Relaxed structures: Ti2MoPtSi4

Hydrostatic pressure was applied to Ti2MoPtSi4. The atoms and the lattice relaxed at each pressure.

Ti2MoPtSi4 (Pm), unstable to distortion according to a learned potential, relaxed in r2SCAN:
{"group": "Pm", "cell": {"a": 4.859, "b": 3.622, "c": 6.858, "beta": 98.98}, "sites": [["Mo", "1a", 0.8214, 0, 0.2158], ["Pt", "1b", 0.2053, 0.5, 0.7735], ["Si", "1a", 0.1827, 0, 0.5312], ["Si", "1a", 0.2443, 0, 0.0259], ["Si", "1b", 0.6584, 0.5, 0.9713], ["Si", "1b", 0.8449, 0.5, 0.4746], ["Ti", "1a", 0.6961, 0, 0.7011], ["Ti", "1b", 0.347, 0.5, 0.3066]]}

Ti2MoPtSi4 (Pm), at 4 GPa, relaxed in PBEsol:
{"group": "Pm", "cell": {"a": 4.732, "b": 3.618, "c": 6.746, "beta": 98.43}, "sites": [["Mo", "1a", 0.8137, 0, 0.216], ["Pt", "1b", 0.2027, 0.5, 0.7785], ["Si", "1a", 0.1802, 0, 0.5312], ["Si", "1a", 0.2518, 0, 0.0275], ["Si", "1b", 0.6828, 0.5, 0.9675], ["Si", "1b", 0.8387, 0.5, 0.4749], ["Ti", "1a", 0.6918, 0, 0.7016], ["Ti", "1b", 0.3383, 0.5, 0.3029]]}

Ti2MoPtSi4 (Pm), at 8 GPa, relaxed in PBEsol:
{"group": "Pm", "cell": {"a": 4.679, "b": 3.611, "c": 6.684, "beta": 98.1}, "sites": [["Mo", "1a", 0.8116, 0, 0.2161], ["Pt", "1b", 0.2016, 0.5, 0.7799], ["Si", "1a", 0.1785, 0, 0.5311], ["Si", "1a", 0.2558, 0, 0.0278], ["Si", "1b", 0.6906, 0.5, 0.9666], ["Si", "1b", 0.8368, 0.5, 0.4751], ["Ti", "1a", 0.6896, 0, 0.7018], ["Ti", "1b", 0.3355, 0.5, 0.3017]]}

Ti2MoPtSi4 (Pm), at 16 GPa, relaxed in PBEsol:
{"group": "Pm", "cell": {"a": 4.56, "b": 3.909, "c": 6.062, "beta": 98.72}, "sites": [["Mo", "1a", 0.7855, 0, 0.2124], ["Pt", "1b", 0.2238, 0.5, 0.7833], ["Si", "1a", 0.1689, 0, 0.532], ["Si", "1a", 0.2344, 0, 0.0215], ["Si", "1b", 0.7591, 0.5, 0.9813], ["Si", "1b", 0.8292, 0.5, 0.4633], ["Ti", "1a", 0.6873, 0, 0.7088], ["Ti", "1b", 0.3119, 0.5, 0.2973]]}

Ti2MoPtSi4 (Pm), at 16 GPa, relaxed in r2SCAN:
{"group": "Pm", "cell": {"a": 4.601, "b": 3.899, "c": 6.12, "beta": 99.36}, "sites": [["Mo", "1a", 0.7874, 0, 0.2113], ["Pt", "1b", 0.2216, 0.5, 0.7847], ["Si", "1a", 0.1658, 0, 0.5345], ["Si", "1a", 0.232, 0, 0.0227], ["Si", "1b", 0.758, 0.5, 0.9797], ["Si", "1b", 0.834, 0.5, 0.4614], ["Ti", "1a", 0.6869, 0, 0.7054], ["Ti", "1b", 0.3142, 0.5, 0.3003]]}
